Relaxed structures from a DFT study of Ti on Si's site in Si (Fd-3m)

They can include metastable forms and reference structures, such as a clean host or a free molecule. Learned potentials proposed many of the starting structures, and made any amorphous part.

A periodic cell (Si127Ti, charge +1, atomic moments summing to 0.6 μB), relaxed in r2SCAN:
128
Lattice="10.8887 -10.8887 0 10.8887 0 10.8887 0 -10.8887 10.8887" pbc="T T T"
Ti 11.208 -10.57 1.117
Si 10.117 -8.617 2.129
Si 7.452 -6.106 2.067
Si 4.784 -3.437 2.068
Si 2.273 -0.772 2.129
Si 11.599 -12.929 3.402
Si 8.847 -10.177 3.403
Si 6.107 -7.492 3.418
Si 3.397 -4.781 3.418
Si 10.222 -11.555 4.755
Si 7.462 -8.844 4.798
Si 12.931 -8.848 4.788
Si 4.745 -6.144 4.798
Si 10.194 -6.105 4.811
Si 2.045 -3.426 4.798
Si 7.478 -3.411 4.787
Si 4.785 -0.695 4.811
Si 8.854 -12.924 6.113
Si 14.289 -12.941 6.148
Si 11.569 -10.209 6.137
Si 8.836 -7.489 6.148
Si 6.113 -4.776 6.14
Si 11.565 -15.682 6.158
Si 6.096 -10.213 6.159
Si 3.383 -7.506 6.159
Si 10.206 -14.287 7.485
Si 7.49 -11.571 7.486
Si 12.925 -11.574 7.502
Si 4.712 -8.873 7.546
Si 10.204 -8.852 7.502
Si 15.648 -8.85 7.498
Si 2.016 -6.177 7.546
Si 7.46 -6.141 7.514
Si 12.928 -6.13 7.498
Si 4.748 -3.43 7.514
Si 10.195 -3.431 7.487
Si 7.459 -0.694 7.487
Si 8.845 -15.646 8.843
Si 6.131 -12.932 8.844
Si 11.561 -18.454 8.932
Si 14.274 -15.684 8.871
Si 11.565 -12.938 8.856
Si 16.999 -12.943 8.859
Si 3.323 -10.216 8.933
Si 8.84 -10.213 8.856
Si 14.289 -10.213 8.857
Si 6.094 -7.504 8.871
Si 11.565 -7.489 8.857
Si 8.834 -4.779 8.859
Si 10.164 -0.727 10.043
Si 10.205 -17.005 10.207
Si 7.486 -14.291 10.215
Si 12.922 -14.301 10.222
Si 4.772 -11.573 10.207
Si 10.205 -11.573 10.217
Si 15.644 -11.577 10.222
Si 7.477 -8.855 10.222
Si 12.926 -8.852 10.218
Si 18.357 -8.851 10.212
Si 4.712 -6.177 10.247
Si 10.201 -6.134 10.222
Si 15.648 -6.13 10.217
Si 7.462 -3.427 10.221
Si 12.928 -3.421 10.212
Si 1.843 -9.044 10.409
Si 8.783 -18.313 11.544
Si 3.465 -12.996 11.544
Si 19.739 -12.928 11.536
Si 14.212 -18.454 11.579
Si 6.123 -15.655 11.568
Si 11.56 -15.658 11.584
Si 16.984 -15.683 11.579
Si 8.845 -12.933 11.578
Si 14.285 -12.939 11.58
Si 6.119 -10.217 11.585
Si 11.565 -10.213 11.578
Si 17.005 -10.21 11.575
Si 8.839 -7.493 11.58
Si 14.287 -7.491 11.576
Si 11.568 -4.773 11.575
Si 12.938 -17.009 12.942
Si 10.202 -14.293 12.944
Si 15.657 -14.289 12.941
Si 7.485 -11.576 12.944
Si 12.925 -11.574 12.941
Si 18.39 -11.56 12.922
Si 10.204 -8.852 12.941
Si 15.643 -8.853 12.942
Si 4.769 -8.84 12.942
Si 7.489 -6.121 12.941
Si 12.925 -6.135 12.942
Si 10.217 -3.388 12.922
Si 17.019 -18.37 14.302
Si 8.842 -15.652 14.306
Si 14.296 -15.647 14.302
Si 19.743 -15.64 14.291
Si 6.127 -12.936 14.306
Si 11.565 -12.935 14.303
Si 17.027 -12.923 14.291
Si 8.843 -10.213 14.303
Si 14.284 -10.213 14.303
Si 11.565 -7.494 14.303
Si 14.353 -21.077 14.358
Si 11.591 -18.314 14.358
Si 15.655 -17.012 15.661
Si 12.929 -14.292 15.664
Si 18.377 -14.289 15.655
Si 10.201 -11.577 15.665
Si 15.655 -11.571 15.658
Si 12.92 -8.858 15.671
Si 7.486 -8.849 15.664
Si 10.207 -6.122 15.657
Si 17.015 -21.096 17.029
Si 14.295 -18.371 17.025
Si 19.736 -18.372 17.018
Si 11.57 -15.652 17.028
Si 17.015 -15.651 17.019
Si 8.842 -12.936 17.026
Si 14.295 -12.93 17.018
Si 11.558 -10.22 17.028
Si 18.374 -17.014 18.38
Si 15.653 -14.293 18.38
Si 12.935 -11.574 18.384
Si 10.203 -8.844 18.384
Si 19.688 -21.086 19.697
Si 17.008 -18.373 19.74
Si 14.294 -15.66 19.739
Si 11.582 -12.979 19.697

A periodic cell (Si127Ti), relaxed in r2SCAN:
128
Lattice="10.8887 -10.8887 0 10.8887 0 10.8887 0 -10.8887 10.8887" pbc="T T T"
Si 7.475 -6.114 2.045
Si 4.774 -3.414 2.045
Si 10.13 -8.773 2.125
Si 2.118 -0.76 2.128
Si 11.565 -12.952 3.429
Si 8.826 -10.212 3.428
Si 6.124 -7.485 3.406
Si 3.403 -4.765 3.407
Si 10.208 -11.57 4.772
Si 7.475 -8.846 4.779
Si 12.93 -8.847 4.772
Si 4.764 -6.125 4.77
Si 10.207 -6.116 4.778
Si 2.042 -3.414 4.779
Si 7.485 -3.404 4.77
Si 4.774 -0.682 4.779
Si 11.565 -15.653 6.128
Si 8.847 -12.931 6.131
Si 14.291 -12.931 6.131
Si 6.124 -10.212 6.128
Si 11.569 -10.208 6.131
Si 3.401 -7.487 6.128
Si 8.846 -7.485 6.131
Si 6.124 -4.765 6.131
Si 10.207 -14.292 7.492
Si 7.486 -11.57 7.492
Si 12.931 -11.57 7.492
Si 4.774 -8.849 7.48
Si 10.208 -8.847 7.492
Si 15.652 -8.846 7.49
Si 2.04 -6.115 7.48
Si 7.485 -6.125 7.493
Si 12.931 -6.125 7.491
Si 4.763 -3.404 7.493
Si 10.209 -3.414 7.479
Si 7.474 -0.68 7.479
Si 11.563 -18.355 8.831
Si 3.422 -10.214 8.831
Si 8.847 -15.652 8.852
Si 14.29 -15.653 8.852
Si 6.125 -12.93 8.852
Si 11.568 -12.929 8.851
Si 17.013 -12.93 8.852
Si 8.848 -10.209 8.851
Si 14.291 -10.207 8.851
Si 6.124 -7.487 8.852
Si 11.57 -7.486 8.851
Si 8.847 -4.764 8.852
Si 2.125 -8.764 10.132
Si 10.12 -0.768 10.131
Si 10.207 -17.012 10.215
Si 7.487 -14.291 10.212
Si 12.931 -14.289 10.212
Si 4.766 -11.57 10.215
Si 10.208 -11.57 10.214
Si 15.651 -11.57 10.212
Si 7.488 -8.847 10.212
Si 12.93 -8.847 10.213
Si 18.372 -8.846 10.214
Si 4.774 -6.115 10.214
Si 10.207 -6.127 10.212
Si 15.652 -6.125 10.212
Si 7.473 -3.415 10.214
Si 12.931 -3.405 10.214
Ti 11.567 -21.103 11.561
Si 8.827 -18.356 11.573
Si 14.311 -18.354 11.582
Si 6.125 -15.652 11.57
Si 17.012 -15.653 11.578
Si 11.569 -15.65 11.572
Si 3.422 -12.95 11.573
Si 19.712 -12.953 11.583
Si 8.847 -12.93 11.573
Si 14.291 -12.929 11.574
Si 6.127 -10.208 11.572
Si 11.569 -10.208 11.573
Si 17.011 -10.208 11.572
Si 8.848 -7.486 11.574
Si 14.291 -7.486 11.573
Si 11.569 -4.766 11.572
Si 12.927 -17.01 12.936
Si 10.208 -14.291 12.935
Si 15.65 -14.291 12.936
Si 7.486 -11.569 12.935
Si 12.93 -11.569 12.935
Si 18.37 -11.568 12.936
Si 4.767 -8.85 12.936
Si 10.208 -8.848 12.935
Si 15.652 -8.847 12.935
Si 7.486 -6.127 12.936
Si 12.931 -6.125 12.935
Si 10.21 -3.408 12.936
Si 14.311 -21.094 14.316
Si 11.572 -18.355 14.316
Si 17.014 -18.375 14.295
Si 8.846 -15.652 14.295
Si 14.29 -15.652 14.295
Si 19.736 -15.654 14.295
Si 6.126 -12.931 14.295
Si 11.569 -12.93 14.295
Si 17.011 -12.93 14.295
Si 8.847 -10.208 14.295
Si 14.292 -10.208 14.294
Si 11.569 -7.486 14.295
Si 15.653 -17.013 15.656
Si 12.931 -14.29 15.657
Si 18.376 -14.29 15.655
Si 10.208 -11.57 15.655
Si 15.651 -11.57 15.657
Si 7.487 -8.846 15.656
Si 12.93 -8.848 15.655
Si 10.207 -6.127 15.657
Si 17.013 -21.093 17.016
Si 14.292 -18.373 17.018
Si 19.735 -18.375 17.018
Si 11.572 -15.653 17.016
Si 17.014 -15.652 17.016
Si 8.847 -12.93 17.016
Si 14.291 -12.931 17.018
Si 11.569 -10.208 17.014
Si 18.375 -17.013 18.379
Si 15.653 -14.291 18.379
Si 12.928 -11.569 18.375
Si 10.209 -8.849 18.376
Si 19.714 -21.092 19.719
Si 17.013 -18.374 19.739
Si 14.292 -15.652 19.739
Si 11.573 -12.951 19.719

A periodic cell (Si53Ti), relaxed in r2SCAN:
54
Lattice="8.1665 -8.1665 0 8.1665 0 8.1665 0 -8.1665 8.1665" pbc="T T T"
Si 4.781 -3.404 2.001
Si 7.374 -6.011 2.11
Si 2.165 -0.811 2.103
Si 8.854 -10.241 3.397
Si 6.117 -7.499 3.397
Si 3.421 -4.77 3.374
Si 7.507 -8.849 4.731
Si 4.774 -6.135 4.741
Si 10.22 -6.137 4.727
Si 2.056 -3.416 4.739
Si 7.517 -3.388 4.741
Si 4.798 -0.673 4.738
Si 8.863 -12.929 6.081
Si 6.14 -10.215 6.087
Si 11.592 -10.208 6.092
Si 3.424 -7.489 6.083
Si 8.863 -7.492 6.099
Si 6.147 -4.763 6.092
Si 7.51 -11.568 7.441
Si 10.229 -8.853 7.449
Si 4.786 -8.846 7.442
Si 2.09 -6.095 7.371
Si 7.502 -6.127 7.449
Si 12.942 -6.137 7.441
Si 4.795 -3.394 7.45
Si 10.221 -3.416 7.441
Si 7.513 -0.68 7.4
Si 6.118 -12.912 8.787
Si 11.594 -12.929 8.775
Si 3.44 -10.236 8.787
Si 8.867 -10.213 8.814
Si 14.326 -10.195 8.786
Si 6.143 -7.491 8.814
Si 11.587 -7.491 8.817
Si 8.864 -4.771 8.817
Ti 8.897 -15.612 8.979
Si 10.235 -11.58 10.154
Si 7.505 -8.851 10.17
Si 12.958 -8.853 10.159
Si 4.774 -6.124 10.153
Si 10.227 -6.129 10.173
Si 7.501 -3.399 10.158
Si 14.308 -12.935 11.521
Si 6.147 -10.209 11.54
Si 11.592 -10.214 11.523
Si 8.866 -7.491 11.535
Si 11.609 -15.65 11.553
Si 8.877 -12.91 11.556
Si 12.947 -11.578 12.883
Si 10.236 -8.852 12.882
Si 7.503 -6.123 12.882
Si 14.318 -15.648 14.256
Si 11.584 -12.94 14.252
Si 8.879 -10.204 14.256

A periodic cell (Si127Ti), relaxed in r2SCAN:
128
Lattice="10.8887 -10.8887 0 10.8887 0 10.8887 0 -10.8887 10.8887" pbc="T T T"
Si 7.476 -6.112 2.041
Si 4.776 -3.412 2.041
Si 10.103 -8.739 2.137
Si 2.147 -0.786 2.137
Si 11.564 -12.957 3.431
Si 8.819 -10.211 3.43
Si 6.123 -7.486 3.404
Si 3.402 -4.765 3.404
Si 10.211 -11.565 4.768
Si 7.472 -8.848 4.779
Si 12.928 -8.849 4.768
Si 4.763 -6.125 4.766
Si 10.211 -6.107 4.778
Si 2.04 -3.417 4.78
Si 7.49 -3.398 4.766
Si 4.781 -0.677 4.778
Si 11.57 -15.654 6.129
Si 8.847 -12.93 6.123
Si 14.295 -12.931 6.127
Si 6.123 -10.206 6.129
Si 11.569 -10.208 6.131
Si 3.4 -7.488 6.127
Si 8.846 -7.482 6.128
Si 6.127 -4.762 6.125
Si 10.206 -14.292 7.483
Si 7.484 -11.57 7.482
Si 12.933 -11.57 7.486
Si 4.771 -8.849 7.477
Si 10.207 -8.844 7.486
Si 15.654 -8.844 7.482
Si 2.039 -6.117 7.477
Si 7.486 -6.121 7.49
Si 12.932 -6.123 7.482
Si 4.768 -3.402 7.49
Si 10.215 -3.406 7.478
Si 7.483 -0.673 7.478
Si 11.565 -18.355 8.826
Si 8.844 -15.651 8.845
Si 14.291 -15.653 8.848
Si 6.125 -12.932 8.845
Si 11.568 -12.93 8.844
Si 17.02 -12.926 8.848
Si 3.421 -10.21 8.827
Si 8.847 -10.21 8.844
Si 14.293 -10.206 8.845
Si 6.123 -7.487 8.848
Si 11.571 -7.484 8.846
Si 8.851 -4.758 8.848
Si 2.096 -8.79 10.13
Si 10.162 -0.729 10.134
Si 10.212 -17.005 10.203
Si 7.483 -14.294 10.207
Si 12.932 -14.287 10.204
Si 4.771 -11.564 10.203
Si 10.208 -11.57 10.206
Si 15.653 -11.568 10.204
Si 7.49 -8.846 10.204
Si 12.932 -8.846 10.206
Si 18.368 -8.848 10.204
Si 4.775 -6.113 10.209
Si 10.209 -6.124 10.205
Si 15.656 -6.121 10.207
Si 7.481 -3.408 10.21
Si 12.93 -3.409 10.204
Ti 11.574 -21.092 11.645
Si 14.307 -18.359 11.559
Si 8.821 -18.346 11.554
Si 6.125 -15.652 11.573
Si 17.015 -15.65 11.57
Si 11.572 -15.648 11.567
Si 3.43 -12.956 11.554
Si 8.845 -12.932 11.567
Si 14.293 -12.929 11.569
Si 19.726 -12.94 11.561
Si 6.128 -10.205 11.567
Si 11.569 -10.208 11.567
Si 17.012 -10.209 11.569
Si 8.848 -7.484 11.569
Si 14.294 -7.484 11.568
Si 11.569 -4.765 11.569
Si 12.933 -17.011 12.922
Si 10.209 -14.29 12.926
Si 15.655 -14.29 12.928
Si 7.487 -11.568 12.926
Si 12.931 -11.568 12.928
Si 18.376 -11.568 12.925
Si 4.765 -8.845 12.922
Si 10.209 -8.847 12.928
Si 15.653 -8.846 12.927
Si 7.487 -6.123 12.928
Si 12.932 -6.124 12.927
Si 10.208 -3.401 12.924
Si 14.319 -21.089 14.317
Si 17.014 -18.375 14.287
Si 11.578 -18.346 14.317
Si 14.291 -15.652 14.288
Si 19.739 -15.652 14.289
Si 8.848 -15.647 14.292
Si 6.129 -12.928 14.292
Si 11.569 -12.93 14.29
Si 17.014 -12.927 14.289
Si 8.847 -10.208 14.29
Si 14.293 -10.207 14.289
Si 11.57 -7.484 14.289
Si 15.653 -17.014 15.646
Si 12.93 -14.292 15.648
Si 18.376 -14.29 15.646
Si 10.21 -11.567 15.649
Si 7.485 -8.847 15.648
Si 12.931 -8.847 15.648
Si 10.212 -6.122 15.65
Si 15.656 -11.565 15.65
Si 17.017 -21.094 17.017
Si 14.292 -18.374 17.011
Si 19.735 -18.373 17.006
Si 17.014 -15.652 17.008
Si 11.572 -15.648 17.017
Si 8.852 -12.925 17.016
Si 14.293 -12.93 17.006
Si 11.57 -10.207 17.011
Si 18.374 -17.013 18.368
Si 15.652 -14.291 18.368
Si 12.935 -11.568 18.365
Si 10.208 -8.842 18.365
Si 19.723 -21.088 19.718
Si 17.012 -18.372 19.734
Si 14.294 -15.654 19.734
Si 11.58 -12.944 19.717

A periodic cell (Si53Ti, charge +1, net moment 1 μB), relaxed in HSE06:
54
Lattice="8.1665 -8.1665 0 8.1665 0 8.1665 0 -8.1665 8.1665" pbc="T T T"
Ti 8.579 -7.747 1.262
Si 4.755 -3.41 2.079
Si 7.28 -5.828 2.175
Si 2.335 -0.882 2.168
Si 8.847 -10.241 3.4
Si 6.086 -7.481 3.403
Si 3.379 -4.785 3.413
Si 7.511 -8.819 4.73
Si 10.198 -6.138 4.745
Si 4.706 -6.136 4.814
Si 2.029 -3.457 4.812
Si 7.467 -3.379 4.794
Si 4.789 -0.699 4.795
Si 6.137 -10.194 6.074
Si 11.562 -10.224 6.124
Si 8.851 -7.481 6.126
Si 6.107 -4.77 6.125
Si 8.839 -13.012 6.194
Si 3.317 -7.489 6.196
Si 7.506 -11.535 7.441
Si 4.795 -8.826 7.442
Si 12.9 -6.142 7.45
Si 10.194 -3.437 7.449
Si 7.521 -0.652 7.437
Si 10.209 -8.851 7.471
Si 7.481 -6.124 7.472
Si 4.722 -3.442 7.488
Si 1.842 -6.32 7.665
Si 6.058 -12.859 8.737
Si 3.473 -10.275 8.736
Si 11.499 -12.999 8.812
Si 8.846 -10.2 8.844
Si 14.292 -10.208 8.786
Si 6.132 -7.487 8.844
Si 11.558 -7.485 8.84
Si 8.847 -4.774 8.84
Si 10.226 -11.558 10.174
Si 12.937 -8.851 10.164
Si 7.493 -8.84 10.199
Si 4.773 -6.108 10.174
Si 10.197 -6.134 10.2
Si 7.48 -3.397 10.165
Si 11.642 -15.623 11.602
Si 8.882 -12.859 11.603
Si 14.298 -12.921 11.55
Si 6.137 -10.196 11.565
Si 11.58 -10.2 11.551
Si 8.844 -7.488 11.576
Si 12.935 -11.565 12.898
Si 10.218 -8.849 12.914
Si 7.482 -6.116 12.915
Si 14.3 -15.642 14.285
Si 11.569 -12.934 14.252
Si 8.863 -10.204 14.283

A periodic cell (Si53Ti), relaxed in HSE06:
54
Lattice="8.1665 -8.1665 0 8.1665 0 8.1665 0 -8.1665 8.1665" pbc="T T T"
Si 4.765 -3.402 2.035
Si 7.377 -5.981 2.146
Si 2.184 -0.794 2.147
Si 8.84 -10.233 3.424
Si 6.098 -7.489 3.422
Si 3.4 -4.766 3.405
Si 7.492 -8.837 4.756
Si 4.747 -6.133 4.774
Si 10.21 -6.123 4.763
Si 2.033 -3.42 4.773
Si 7.494 -3.389 4.77
Si 4.779 -0.673 4.769
Si 8.845 -12.941 6.126
Si 6.126 -10.204 6.113
Si 11.571 -10.211 6.119
Si 3.389 -7.483 6.127
Si 8.851 -7.484 6.128
Si 6.12 -4.761 6.121
Si 7.472 -0.698 7.397
Si 7.496 -11.559 7.464
Si 4.771 -8.834 7.465
Si 10.214 -8.849 7.476
Si 2.012 -6.149 7.458
Si 7.484 -6.12 7.473
Si 12.928 -6.129 7.47
Si 4.754 -3.409 7.479
Si 10.206 -3.408 7.47
Si 6.104 -12.901 8.813
Si 11.552 -12.947 8.806
Si 3.433 -10.23 8.812
Si 8.85 -10.207 8.844
Si 14.294 -10.207 8.804
Si 6.126 -7.481 8.843
Si 11.57 -7.484 8.843
Si 8.847 -4.763 8.842
Ti 8.794 -15.708 9.046
Si 10.223 -11.572 10.181
Si 7.488 -8.844 10.196
Si 12.944 -8.848 10.18
Si 4.759 -6.113 10.181
Si 10.21 -6.121 10.197
Si 7.484 -3.389 10.181
Si 14.296 -12.927 11.548
Si 11.575 -10.202 11.549
Si 11.608 -15.631 11.597
Si 8.873 -12.891 11.596
Si 6.131 -10.203 11.568
Si 8.848 -7.484 11.562
Si 12.936 -11.564 12.905
Si 10.217 -8.844 12.91
Si 7.487 -6.116 12.91
Si 14.291 -15.641 14.275
Si 11.578 -12.923 14.283
Si 8.862 -10.21 14.274

A periodic cell (Si53Ti, charge -1, net moment 1 μB), relaxed in HSE06:
54
Lattice="8.1665 -8.1665 0 8.1665 0 8.1665 0 -8.1665 8.1665" pbc="T T T"
Si 7.535 -6.198 1.963
Si 4.725 -3.443 2.04
Si 1.973 -0.628 1.973
Si 8.892 -10.212 3.422
Si 6.121 -7.44 3.42
Si 3.37 -4.796 3.433
Si 7.48 -8.852 4.736
Si 10.209 -6.13 4.734
Si 4.676 -6.174 4.825
Si 1.993 -3.49 4.826
Si 7.431 -3.377 4.83
Si 4.799 -0.744 4.832
Si 6.115 -10.214 6.108
Si 8.836 -7.495 6.11
Si 8.807 -13.083 6.197
Si 11.554 -10.271 6.153
Si 3.245 -7.522 6.195
Si 6.064 -4.782 6.15
Si 12.94 -6.134 7.442
Si 10.199 -3.392 7.444
Si 7.459 -11.612 7.455
Si 4.715 -8.872 7.455
Si 10.205 -8.859 7.472
Si 7.471 -6.128 7.475
Si 7.761 -0.402 7.482
Si 1.488 -6.673 7.621
Si 4.835 -3.336 7.555
Si 11.496 -12.995 8.626
Si 8.818 -10.236 8.816
Si 14.471 -10.027 8.758
Si 6.09 -7.513 8.819
Si 11.576 -7.484 8.824
Si 8.848 -4.757 8.825
Si 6.121 -12.959 8.863
Si 3.372 -10.212 8.866
Ti 10.068 -14.438 10.093
Si 10.213 -11.582 10.149
Si 7.461 -8.869 10.181
Si 12.992 -8.819 10.158
Si 4.745 -6.12 10.157
Si 10.198 -6.135 10.182
Si 7.513 -3.339 10.157
Si 14.286 -12.901 11.483
Si 11.595 -10.212 11.482
Si 8.829 -7.503 11.541
Si 11.66 -15.743 11.601
Si 8.76 -12.846 11.589
Si 6.102 -10.238 11.553
Si 12.934 -11.562 12.868
Si 10.217 -8.888 12.856
Si 7.446 -6.113 12.855
Si 14.335 -15.664 14.277
Si 11.578 -12.92 14.255
Si 8.834 -10.165 14.281

A periodic cell (Si53Ti, charge +2), relaxed in HSE06:
54
Lattice="8.1665 -8.1665 0 8.1665 0 8.1665 0 -8.1665 8.1665" pbc="T T T"
Ti 8.814 -7.517 1.399
Si 4.764 -3.402 2.09
Si 7.149 -5.778 2.157
Si 2.387 -1.015 2.154
Si 8.838 -10.259 3.375
Si 6.068 -7.49 3.377
Si 3.374 -4.792 3.392
Si 7.517 -8.813 4.701
Si 10.184 -6.152 4.695
Si 4.715 -6.113 4.807
Si 2.054 -3.448 4.805
Si 7.47 -3.357 4.801
Si 4.812 -0.695 4.802
Si 6.136 -10.194 6.034
Si 11.575 -10.211 6.115
Si 8.852 -7.481 6.095
Si 6.12 -4.759 6.116
Si 8.839 -12.988 6.172
Si 3.34 -7.49 6.175
Si 7.513 -11.507 7.417
Si 4.822 -8.819 7.418
Si 12.877 -6.144 7.418
Si 10.19 -3.46 7.417
Si 10.208 -8.842 7.452
Si 7.491 -6.125 7.451
Si 4.765 -3.4 7.479
Si 1.914 -6.246 7.627
Si 7.597 -0.576 7.592
Si 6.027 -12.824 8.665
Si 3.508 -10.308 8.665
Si 11.548 -12.95 8.809
Si 8.851 -10.189 8.824
Si 14.313 -10.188 8.813
Si 6.144 -7.481 8.823
Si 11.553 -7.483 8.823
Si 8.849 -4.78 8.822
Si 10.228 -11.542 10.157
Si 12.909 -8.856 10.16
Si 7.505 -8.827 10.18
Si 4.789 -6.106 10.157
Si 10.192 -6.14 10.185
Si 7.476 -3.425 10.16
Si 11.628 -15.641 11.537
Si 8.864 -12.875 11.534
Si 14.303 -12.939 11.555
Si 6.156 -10.178 11.551
Si 11.561 -10.195 11.555
Si 8.847 -7.486 11.571
Si 12.932 -11.567 12.871
Si 10.209 -8.84 12.922
Si 7.491 -6.125 12.921
Si 11.559 -12.942 14.199
Si 14.346 -15.642 14.328
Si 8.861 -10.158 14.325

A periodic cell (Si53Ti, charge -2, net moment 2 μB), relaxed in HSE06:
54
Lattice="8.1665 -8.1665 0 8.1665 0 8.1665 0 -8.1665 8.1665" pbc="T T T"
Si 7.541 -6.205 1.955
Si 4.727 -3.438 2.03
Si 1.971 -0.63 1.959
Si 8.9 -10.205 3.415
Si 6.127 -7.432 3.417
Si 3.376 -4.789 3.433
Si 7.475 -8.858 4.734
Si 4.69 -6.169 4.822
Si 10.174 -6.153 4.754
Si 1.998 -3.472 4.821
Si 7.452 -3.359 4.813
Si 4.804 -0.701 4.816
Si 6.107 -10.224 6.101
Si 11.571 -10.25 6.139
Si 8.824 -7.512 6.128
Si 6.078 -4.763 6.141
Si 8.822 -13.066 6.187
Si 3.259 -7.511 6.188
Si 12.941 -6.133 7.442
Si 10.2 -3.397 7.438
Si 7.454 -11.618 7.453
Si 4.71 -8.88 7.451
Si 10.204 -8.871 7.479
Si 7.462 -6.132 7.477
Si 4.835 -3.33 7.549
Si 7.786 -0.383 7.527
Si 1.529 -6.63 7.618
Si 11.519 -12.982 8.622
Si 8.818 -10.251 8.822
Si 14.472 -10.029 8.756
Si 6.082 -7.519 8.818
Si 11.576 -7.488 8.829
Si 8.843 -4.757 8.827
Si 6.12 -12.966 8.87
Si 3.364 -10.217 8.867
Ti 10.077 -14.417 10.08
Si 10.209 -11.607 10.135
Si 4.731 -6.123 10.132
Si 7.461 -8.872 10.177
Si 12.992 -8.826 10.167
Si 10.197 -6.134 10.189
Si 7.506 -3.343 10.168
Si 14.274 -12.92 11.482
Si 11.578 -10.224 11.479
Si 8.827 -7.506 11.548
Si 11.615 -15.755 11.595
Si 8.75 -12.882 11.606
Si 6.095 -10.228 11.555
Si 12.92 -11.578 12.867
Si 10.22 -8.888 12.867
Si 7.447 -6.11 12.867
Si 11.561 -12.942 14.25
Si 14.353 -15.67 14.301
Si 8.827 -10.152 14.3

A periodic cell (Si53Ti, charge -4, net moment 2 μB), relaxed in HSE06:
54
Lattice="8.1665 -8.1665 0 8.1665 0 8.1665 0 -8.1665 8.1665" pbc="T T T"
Ti 7.586 -8.753 1.943
Si 7.583 -6.211 1.955
Si 4.779 -3.387 2.015
Si 1.963 -0.594 1.958
Si 8.979 -10.268 3.438
Si 6.076 -7.338 3.448
Si 3.41 -4.745 3.405
Si 7.525 -8.795 4.695
Si 10.221 -6.108 4.73
Si 4.697 -6.116 4.827
Si 2.042 -3.461 4.829
Si 7.522 -3.361 4.793
Si 4.807 -0.644 4.79
Si 6.164 -10.17 6.069
Si 11.603 -10.212 6.14
Si 8.862 -7.47 6.111
Si 6.116 -4.73 6.14
Si 8.881 -13.027 6.184
Si 3.304 -7.451 6.181
Si 7.492 -11.579 7.436
Si 4.75 -8.843 7.436
Si 12.981 -6.095 7.443
Si 10.238 -3.36 7.438
Si 10.238 -8.823 7.475
Si 7.508 -6.096 7.472
Si 4.733 -3.432 7.549
Si 1.712 -6.456 7.644
Si 14.385 -10.118 8.604
Si 11.423 -13.074 8.737
Si 8.856 -10.211 8.825
Si 6.119 -7.477 8.822
Si 11.619 -7.446 8.835
Si 8.882 -4.715 8.83
Si 6.17 -12.944 8.876
Si 3.388 -10.171 8.872
Si 13.002 -8.797 10.13
Si 7.525 -3.343 10.122
Si 10.218 -11.609 10.171
Si 7.5 -8.83 10.19
Si 4.72 -6.118 10.17
Si 10.232 -6.099 10.17
Si 14.312 -12.887 11.48
Si 11.617 -10.183 11.478
Si 11.556 -15.694 11.561
Si 8.803 -12.94 11.558
Si 6.139 -10.197 11.583
Si 8.872 -7.462 11.564
Si 12.962 -11.537 12.861
Si 10.251 -8.858 12.885
Si 7.476 -6.082 12.884
Si 14.393 -15.655 14.33
Si 11.6 -12.904 14.26
Si 8.844 -10.108 14.333
Si 7.873 -8.457 15.745

A periodic cell (Si53Ti, charge -3, net moment 1 μB), relaxed in HSE06:
54
Lattice="8.1665 -8.1665 0 8.1665 0 8.1665 0 -8.1665 8.1665" pbc="T T T"
Si 7.591 -6.231 1.944
Si 1.949 -0.583 1.944
Si 4.737 -3.43 2.01
Si 8.909 -10.198 3.39
Si 6.139 -7.428 3.398
Si 3.382 -4.78 3.417
Si 7.475 -8.865 4.72
Si 10.163 -6.159 4.722
Si 4.7 -6.167 4.8
Si 2.003 -3.457 4.802
Si 7.46 -3.35 4.806
Si 4.808 -0.689 4.815
Si 6.106 -10.228 6.094
Si 11.575 -10.248 6.137
Si 8.826 -7.514 6.11
Si 6.084 -4.765 6.13
Si 8.84 -13.049 6.181
Si 3.275 -7.497 6.184
Si 7.462 -11.613 7.441
Si 4.716 -8.876 7.441
Si 12.948 -6.12 7.436
Si 10.211 -3.394 7.433
Si 10.198 -8.869 7.47
Si 7.468 -6.138 7.466
Si 4.812 -3.364 7.546
Si 1.56 -6.599 7.611
Si 7.801 -0.372 7.552
Si 11.493 -13.001 8.632
Si 14.454 -10.043 8.729
Si 8.814 -10.246 8.82
Si 6.089 -7.523 8.812
Si 11.585 -7.492 8.818
Si 8.843 -4.754 8.821
Si 6.146 -12.97 8.874
Si 3.359 -10.197 8.87
Ti 10.116 -14.383 10.089
Si 10.184 -11.59 10.119
Si 4.75 -6.151 10.114
Si 7.462 -8.87 10.169
Si 12.995 -8.835 10.164
Si 10.201 -6.137 10.178
Si 7.496 -3.338 10.158
Si 14.273 -12.928 11.469
Si 11.57 -10.228 11.47
Si 8.827 -7.503 11.547
Si 11.637 -15.758 11.578
Si 8.752 -12.864 11.597
Si 6.095 -10.221 11.552
Si 12.919 -11.582 12.852
Si 10.226 -8.879 12.868
Si 7.452 -6.103 12.871
Si 11.552 -12.95 14.229
Si 14.365 -15.668 14.311
Si 8.832 -10.142 14.306
